Relaxed structures: CeCu2SiGe

The amount of Ni in CeCu2SiGe was varied, by putting it in place of one Cu atom in cells of 25 and 10 atoms. In each cell the atoms and the lattice relaxed.

Ni substituting for Cu in CeCu2SiGe (I4mm), 25% Ni, relaxed in PBEsol:
10
Lattice="-2.0231 -2.0254 4.8913 2.0231 2.0254 4.8913 -4.0499 4.0545 0" pbc="T T T"
Ge -2.024 2.06 1.179
Cu -2.024 0.001 2.488
Cu -4.049 2.028 2.481
Cu -0.001 2.026 2.483
Ni -2.026 4.054 2.491
Si -4.008 4.054 3.65
Ce -2.023 2.027 4.874
Ge -4.051 4.022 6.07
Si -2.067 2.027 8.541
Ce -0.002 0 9.765
